CoPtPdZn (Pmm2)

The starting structure is that of CoPt (P4/mmm), with half of the Pt replaced by Pd and half of the Co replaced by Zn in one ordered arrangement.

PBE: plane-wave DFT (our DFT code), gave the structure
SevenNet-l3i5: machine-learned potential, relaxed for itself
r2SCAN: meta-GGA DFT (our DFT code), at the PBE geometry
PBEsol: plane-wave DFT (VASP), at the PBE geometry

Computing times, on virtual CPUs of a shared Intel Xeon (Granite Rapids) server
Method | k-points | One run
PBE (our DFT code) | 15×11×7 | 3.2 min on 2 CPUs
PBEsol (VASP) | 15×11×7 | not given
r2SCAN (our DFT code) | 15×11×7 | 2.9 min on 2 CPUs
SevenNet-l3i5 | n/a | under 1 s on 1 CPU
One run is the wall time to compute the 4-atom cell from scratch, at fixed geometry with those k-points, plus any analysis of its bands, orbitals and charges, which differs between methods.

The density of states is a broadened average over interpolated bands, and can be 20% or more from the value at the Fermi level itself. The Fermi velocity is from interpolated bands, which at times puts it 10 to 20% too low. Bulk CoPtPdZn was computed with parallel spins. At its relaxed geometry under PBE, the lower of two antiparallel starts ends about 25 meV per magnetic atom higher, and no other order was tried.

The crystal is orthorhombic (Pmm2). Its primitive cell in POSCAR format:
CoPtPdZn
1.0
0 0 2.7855
-3.6179 0 0
0 -5.5723 0
Co Zn Pd Pt
1 1 1 1
Direct
0 0 0.4928
0 0 0.9977
0.5 0.5 0.7495
0.5 0.5 0.26

Formation energy (eV/atom): PBE gives −0.235, SevenNet-l3i5 gives −0.207
Spin moment per atom (μB): PBE gives 0.59, r2SCAN gives 0.62, PBEsol gives 0.58
Volume per atom (Å³): PBE gives 14.04, SevenNet-l3i5 gives 14.27
Bulk modulus (GPa): SevenNet-l3i5 gives 138
Density of states at E_F (states/eV per atom): PBE gives 0.87, r2SCAN gives 0.39, PBEsol gives 0.96
Mean Fermi velocity (10⁵ m/s): PBE gives 2.8, r2SCAN gives 5.9, PBEsol gives 2.5

It has no band gap in PBE, and the states at the Fermi level are mainly Co d.

At 0 K, SevenNet-l3i5 finds it unstable, with imaginary vibration in a supercell of 64 atoms (down to 64i cm⁻¹).